Relaxed structures: ReOF2

One point defect at a time was put into a sheet of ReOF2: O vacancy; Re vacancy; F vacancy (site 2 of 2). The perfect cell has 32 atoms. Its lattice was held, and the atoms relaxed.

A sheet of ReOF2, relaxed in r2SCAN:
32
Lattice="5.4724 -7.4158 0 5.4724 7.4158 0 0 0 17.6757" pbc="T T F"
F 3.274 -3.708 6.55
F 3.274 0 6.55
F 8.746 0 6.55
F 3.274 3.708 6.55
F 6.086 -3.708 7.72
F 0.614 0 7.72
F 6.086 0 7.72
F 6.086 3.708 7.72
Re 3.767 -3.708 8.336
O 3.949 -1.854 8.29
O 9.421 -1.854 8.29
Re 3.767 0 8.336
Re 9.24 0 8.336
O 3.949 1.854 8.29
O 9.421 1.854 8.29
Re 3.767 3.708 8.336
Re 7.178 -3.708 9.339
Re 1.705 0 9.339
Re 7.178 0 9.339
Re 7.178 3.708 9.339
O 1.524 -1.854 9.386
O 6.996 -1.854 9.386
O 1.524 1.854 9.386
O 6.996 1.854 9.386
F 4.858 -3.708 9.956
F 4.858 0 9.956
F 10.331 0 9.956
F 4.858 3.708 9.956
F 7.671 -3.708 11.126
F 2.198 0 11.126
F 7.671 0 11.126
F 7.671 3.708 11.126

A sheet of ReOF2, relaxed in PBEsol:
32
Lattice="5.4747 -7.4161 0 5.4747 7.4161 0 0 0 17.6757" pbc="T T F"
F 3.278 -3.708 6.546
F 3.278 0 6.546
F 8.753 0 6.546
F 3.278 3.708 6.546
F 6.097 -3.708 7.719
F 0.622 0 7.719
F 6.097 0 7.719
F 6.097 3.708 7.719
Re 3.772 -3.708 8.334
O 3.939 -1.854 8.289
O 9.414 -1.854 8.289
Re 3.772 0 8.334
Re 9.247 0 8.334
O 3.939 1.854 8.289
O 9.414 1.854 8.289
Re 3.772 3.708 8.334
Re 7.177 -3.708 9.342
Re 1.702 0 9.342
Re 7.177 0 9.342
Re 7.177 3.708 9.342
O 1.536 -1.854 9.387
O 7.011 -1.854 9.387
O 1.536 1.854 9.387
O 7.011 1.854 9.387
F 4.853 -3.708 9.957
F 4.853 0 9.957
F 10.327 0 9.957
F 4.853 3.708 9.957
F 7.671 -3.708 11.13
F 2.197 0 11.13
F 7.671 0 11.13
F 7.671 3.708 11.13

A neutral O vacancy in a sheet of ReOF2, 32-atom cell, relaxed in r2SCAN:
31
Lattice="5.4724 -7.4158 0 5.4724 7.4158 0 0 0 17.6757" pbc="T T F"
F 3.008 -3.531 6.535
F 8.481 -0.177 6.535
F 3.4 0.112 6.629
F 3.4 3.596 6.629
F 6.35 -4.139 7.667
F 0.877 0.431 7.667
F 6.086 0.044 7.839
F 6.086 3.664 7.839
O 9.393 1.854 7.996
O 4.119 -1.872 8.245
O 4.119 5.58 8.245
Re 3.667 -3.73 8.26
Re 9.139 0.022 8.26
Re 3.797 -0.049 8.429
Re 3.797 3.757 8.429
O 3.871 1.854 8.514
Re 7.171 -3.577 9.243
Re 1.698 -0.131 9.243
Re 7.253 0.046 9.403
Re 7.253 3.662 9.403
O 6.806 -1.871 9.487
O 6.806 5.579 9.487
O 6.937 1.854 9.623
F 4.912 -3.879 9.783
F 10.385 0.171 9.783
F 4.801 -0.044 10.074
F 4.801 3.752 10.074
F 7.46 -4.303 10.897
F 1.988 0.595 10.897
F 7.871 -0.155 11.148
F 7.871 3.863 11.148

A neutral O vacancy in a sheet of ReOF2, 32-atom cell, relaxed in PBEsol:
31
Lattice="5.4747 -7.4161 0 5.4747 7.4161 0 0 0 17.6757" pbc="T T F"
F 3.011 -3.54 6.533
F 8.485 -0.168 6.533
F 3.406 0.113 6.627
F 3.406 3.595 6.627
F 6.36 -4.121 7.655
F 0.885 0.413 7.655
F 6.1 0.039 7.839
F 6.1 3.669 7.839
O 9.394 1.854 8
O 4.112 -1.874 8.242
O 9.586 -1.834 8.242
Re 3.674 -3.727 8.258
Re 9.149 0.019 8.258
Re 3.803 -0.047 8.429
Re 3.803 3.755 8.429
O 3.863 1.854 8.515
Re 7.171 -3.576 9.242
Re 1.696 -0.132 9.242
Re 7.255 0.044 9.406
Re 7.255 3.664 9.406
O 6.809 -1.867 9.494
O 6.809 5.575 9.494
O 6.942 1.854 9.625
F 4.906 -3.874 9.783
F 10.38 0.166 9.783
F 4.794 -0.046 10.078
F 4.794 3.754 10.078
F 7.461 -4.295 10.9
F 1.987 0.587 10.9
F 7.88 -0.148 11.149
F 7.88 3.856 11.149

A neutral Re vacancy in a sheet of ReOF2, 32-atom cell, relaxed in r2SCAN:
31
Lattice="5.4724 -7.4158 0 5.4724 7.4158 0 0 0 17.6757" pbc="T T F"
F 4.338 0 6.335
F 3.235 -3.801 6.676
F 3.235 3.801 6.676
F 8.335 0 6.791
F 10.79 0 7.127
F 2.178 0 7.835
F 6.119 -3.582 7.923
F 6.119 3.582 7.923
Re 3.963 0 8.12
F 5.958 0 8.125
O 3.925 -1.84 8.242
O 3.925 1.84 8.242
Re 3.78 -3.693 8.44
O 9.361 -1.845 8.438
Re 9.337 0 8.365
O 9.361 1.845 8.438
Re 3.78 3.693 8.44
Re 7.189 -3.796 9.539
Re 7.189 3.796 9.539
O 1.513 -1.957 9.662
O 6.948 -1.744 9.654
O 6.948 1.744 9.654
O 1.513 1.957 9.662
Re 7.294 0 9.766
F 10.51 0 9.803
F 4.221 0 9.955
F 4.834 -3.642 10.064
F 4.834 3.642 10.064
F 7.754 -3.49 11.279
F 7.754 3.49 11.279
F 8.117 0 11.406

A neutral Re vacancy in a sheet of ReOF2, 32-atom cell, relaxed in PBEsol:
31
Lattice="5.4747 -7.4161 0 5.4747 7.4161 0 0 0 17.6757" pbc="T T F"
F 4.35 0 6.345
F 3.236 -3.789 6.668
F 3.236 3.789 6.668
F 8.317 0 6.786
F 10.777 0 7.112
F 2.171 0 7.824
F 6.133 -3.578 7.924
F 6.133 3.578 7.924
Re 3.956 0 8.132
O 3.924 -1.847 8.248
F 5.954 0 8.162
O 3.924 1.847 8.248
Re 3.789 -3.695 8.432
O 9.357 -1.852 8.423
Re 9.328 0 8.356
O 9.357 1.852 8.423
Re 3.789 3.695 8.432
Re 7.191 -3.791 9.543
Re 7.191 3.791 9.543
O 1.518 -1.955 9.662
O 6.979 -1.756 9.66
O 6.979 1.756 9.66
O 1.518 1.955 9.662
Re 7.302 0 9.768
F 10.506 0 9.793
F 4.184 0 9.971
F 4.838 -3.647 10.062
F 4.838 3.647 10.062
F 7.762 -3.503 11.284
F 7.762 3.503 11.284
F 8.137 0 11.4

A neutral F vacancy (site 2 of 2) in a sheet of ReOF2, 32-atom cell, relaxed in r2SCAN:
31
Lattice="5.4724 -7.4158 0 5.4724 7.4158 0 0 0 17.6757" pbc="T T F"
F 3.625 0 6.367
F 8.455 0 6.519
F 3.169 -3.639 6.646
F 3.169 3.639 6.646
F 0.774 0 7.251
F 6.053 0 7.735
F 6.165 -3.918 7.846
F 6.165 3.918 7.846
O 9.391 -1.848 8.196
Re 3.836 0 8.188
O 9.391 1.848 8.196
O 4.027 -1.872 8.284
Re 9.064 0 8.269
O 4.027 1.872 8.284
Re 3.748 -3.714 8.414
Re 3.748 3.714 8.414
Re 1.65 0 8.877
Re 7.137 0 9.378
Re 7.216 -3.718 9.454
O 6.936 -1.908 9.491
O 6.936 1.908 9.491
Re 7.216 3.718 9.454
O 1.549 -1.661 9.55
O 1.549 1.661 9.55
F 10.327 0 9.744
F 4.746 0 9.916
F 4.864 -3.784 10.012
F 4.864 3.784 10.012
F 7.712 -3.86 11.23
F 7.685 0 11.159
F 7.712 3.86 11.23

A neutral F vacancy (site 2 of 2) in a sheet of ReOF2, 32-atom cell, relaxed in PBEsol:
31
Lattice="5.4747 -7.4161 0 5.4747 7.4161 0 0 0 17.6757" pbc="T T F"
F 3.62 0 6.365
F 8.486 0 6.548
F 3.199 -3.698 6.622
F 3.199 3.698 6.622
F 0.797 0 7.264
F 6.062 0 7.741
F 6.15 -3.877 7.826
F 6.15 3.877 7.826
O 9.373 -1.838 8.245
Re 3.847 0 8.193
O 9.373 1.838 8.245
O 3.988 -1.875 8.265
Re 9.092 0 8.3
O 3.988 1.875 8.265
Re 3.759 -3.706 8.399
Re 3.759 3.706 8.399
Re 1.657 0 8.899
Re 7.206 -3.719 9.444
Re 7.124 0 9.402
Re 7.206 3.719 9.444
O 6.973 -1.898 9.482
O 1.558 -1.697 9.504
O 1.558 1.697 9.504
O 6.973 1.898 9.482
F 10.344 0 9.784
F 4.773 0 9.921
F 4.865 -3.769 10.007
F 4.865 3.769 10.007
F 7.7 -3.85 11.226
F 7.633 0 11.194
F 7.7 3.85 11.226
